Relaxed structures: VMo2TaS8

Shear strain was applied to VMo2TaS8 between [010] and [100]. The strain is the decrease of the right angle between them, in hundredths of a radian. Indices refer to the conventional cell of the ordered crystal (Pmm2). Only the atoms relaxed in the strained cells.

VMo2TaS8 (Pmm2), relaxed in LDA (SIESTA):
{"group": "Pmm2", "cell": {"a": 3.161, "b": 11.673, "c": 5.485}, "sites": [["Mo", "1b", 0, 0.5, 0.6653], ["Mo", "1c", 0.5, 0, 0.8344], ["S", "2g", 0, 0.1292, 0.6608], ["S", "2g", 0, 0.3652, 0.3356], ["S", "2h", 0.5, 0.1266, 0.1746], ["S", "2h", 0.5, 0.3666, 0.829], ["Ta", "1d", 0.5, 0.5, 0.1672], ["V", "1a", 0, 0, 0.3332]]}

VMo2TaS8 (Pmm2), +1.5% shear strain between [010] and [100], relaxed in r2SCAN+D3(BJ) (our DFT code):
{"group": "P2", "cell": {"a": 3.213, "b": 5.576, "c": 12.103, "beta": 90.86}, "sites": [["Mo", "1b", 0, 0.6655, 0.5], ["Mo", "1c", 0.5, 0.8345, 0], ["S", "2e", 0.0067, 0.6601, 0.1236], ["S", "2e", 0.007, 0.337, 0.6295], ["S", "2e", 0.4931, 0.8302, 0.3724], ["S", "2e", 0.4935, 0.1727, 0.8781], ["Ta", "1d", 0.5, 0.1705, 0.5], ["V", "1a", 0, 0.3295, 0]]}

VMo2TaS8 (Pmm2), +1.5% shear strain between [010] and [100], relaxed in rVV10 (our DFT code):
{"group": "P2", "cell": {"a": 3.258, "b": 5.655, "c": 12.207, "beta": 90.86}, "sites": [["Mo", "1b", 0, 0.6663, 0.5], ["Mo", "1c", 0.5, 0.8339, 0], ["S", "2e", 0.0067, 0.6601, 0.1245], ["S", "2e", 0.007, 0.3372, 0.6302], ["S", "2e", 0.493, 0.8305, 0.3714], ["S", "2e", 0.4935, 0.1723, 0.8774], ["Ta", "1d", 0.5, 0.1699, 0.5], ["V", "1a", 0, 0.3299, 0]]}

VMo2TaS8 (Pmm2), +1.5% shear strain between [010] and [100], relaxed in HSE06+D3(BJ) (our DFT code):
{"group": "P2", "cell": {"a": 3.159, "b": 5.476, "c": 11.686, "beta": 90.86}, "sites": [["Mo", "1b", 0, 0.6647, 0.5], ["Mo", "1c", 0.5, 0.8355, 0], ["S", "2e", 0.0067, 0.6594, 0.1273], ["S", "2e", 0.007, 0.3376, 0.6346], ["S", "2e", 0.4931, 0.829, 0.3681], ["S", "2e", 0.4936, 0.1739, 0.8742], ["Ta", "1d", 0.5, 0.1718, 0.5], ["V", "1a", 0, 0.3279, 0]]}

VMo2TaS8 (Pmm2), +3% shear strain between [010] and [100], relaxed in r2SCAN+D3(BJ) (our DFT code):
{"group": "P2", "cell": {"a": 3.214, "b": 5.576, "c": 12.104, "beta": 91.72}, "sites": [["Mo", "1b", 0, 0.6679, 0.5], ["Mo", "1c", 0.5, 0.8321, 0], ["S", "2e", 0.0134, 0.6578, 0.1236], ["S", "2e", 0.0141, 0.3394, 0.6295], ["S", "2e", 0.4862, 0.8326, 0.3724], ["S", "2e", 0.487, 0.1703, 0.8781], ["Ta", "1d", 0.5, 0.1729, 0.5], ["V", "1a", 0, 0.3272, 0]]}

VMo2TaS8 (Pmm2), +3% shear strain between [010] and [100], relaxed in rVV10 (our DFT code):
{"group": "P2", "cell": {"a": 3.258, "b": 5.655, "c": 12.208, "beta": 91.72}, "sites": [["Mo", "1b", 0, 0.6687, 0.5], ["Mo", "1c", 0.5, 0.8315, 0], ["S", "2e", 0.0135, 0.6576, 0.1246], ["S", "2e", 0.0141, 0.3396, 0.6302], ["S", "2e", 0.486, 0.8329, 0.3714], ["S", "2e", 0.4869, 0.1699, 0.8774], ["Ta", "1d", 0.5, 0.1723, 0.5], ["V", "1a", 0, 0.3275, 0]]}

VMo2TaS8 (Pmm2), +3% shear strain between [010] and [100], relaxed in HSE06+D3(BJ) (our DFT code):
{"group": "P2", "cell": {"a": 3.159, "b": 5.476, "c": 11.687, "beta": 91.72}, "sites": [["Mo", "1b", 0, 0.667, 0.5], ["Mo", "1c", 0.5, 0.8333, 0], ["S", "2e", 0.0134, 0.6572, 0.1273], ["S", "2e", 0.0141, 0.3399, 0.6346], ["S", "2e", 0.4861, 0.8313, 0.3681], ["S", "2e", 0.4872, 0.1717, 0.8742], ["Ta", "1d", 0.5, 0.1741, 0.5], ["V", "1a", 0, 0.3257, 0]]}

VMo2TaS8 (Pmm2), +4.5% shear strain between [010] and [100], relaxed in r2SCAN+D3(BJ) (our DFT code):
{"group": "P2", "cell": {"a": 3.214, "b": 5.576, "c": 12.106, "beta": 92.58}, "sites": [["Mo", "1b", 0, 0.6715, 0.5], ["Mo", "1c", 0.5, 0.8284, 0], ["S", "2e", 0.0202, 0.6541, 0.1237], ["S", "2e", 0.0212, 0.343, 0.6295], ["S", "2e", 0.4791, 0.8362, 0.3724], ["S", "2e", 0.4804, 0.1666, 0.8781], ["Ta", "1d", 0.5, 0.1765, 0.5], ["V", "1a", 0, 0.3235, 0]]}

VMo2TaS8 (Pmm2), +4.5% shear strain between [010] and [100], relaxed in rVV10 (our DFT code):
{"group": "P2", "cell": {"a": 3.259, "b": 5.655, "c": 12.21, "beta": 92.58}, "sites": [["Mo", "1b", 0, 0.6727, 0.5], ["Mo", "1c", 0.5, 0.8276, 0], ["S", "2e", 0.0204, 0.6537, 0.1246], ["S", "2e", 0.0213, 0.3435, 0.6302], ["S", "2e", 0.479, 0.8368, 0.3714], ["S", "2e", 0.4803, 0.1659, 0.8774], ["Ta", "1d", 0.5, 0.1763, 0.5], ["V", "1a", 0, 0.3236, 0]]}

VMo2TaS8 (Pmm2), +4.5% shear strain between [010] and [100], relaxed in HSE06+D3(BJ) (our DFT code):
{"group": "P2", "cell": {"a": 3.16, "b": 5.476, "c": 11.689, "beta": 92.58}, "sites": [["Mo", "1b", 0, 0.6705, 0.5], ["Mo", "1c", 0.5, 0.8297, 0], ["S", "2e", 0.0203, 0.6536, 0.1273], ["S", "2e", 0.0213, 0.3435, 0.6346], ["S", "2e", 0.4791, 0.8349, 0.3681], ["S", "2e", 0.4806, 0.1681, 0.8742], ["Ta", "1d", 0.5, 0.1776, 0.5], ["V", "1a", 0, 0.3222, 0]]}

VMo2TaS8 (Pmm2), +4.5% shear strain between [010] and [100], relaxed in LDA (SIESTA):
{"group": "P2", "cell": {"a": 3.161, "b": 5.485, "c": 11.674, "beta": 92.58}, "sites": [["Mo", "1b", 0, 0.671, 0.5], ["Mo", "1c", 0.5, 0.8287, 0], ["S", "2e", 0.0205, 0.655, 0.1292], ["S", "2e", 0.0214, 0.3413, 0.6348], ["S", "2e", 0.4788, 0.8347, 0.3666], ["S", "2e", 0.4803, 0.1689, 0.8734], ["Ta", "1d", 0.5, 0.1728, 0.5], ["V", "1a", 0, 0.3276, 0]]}
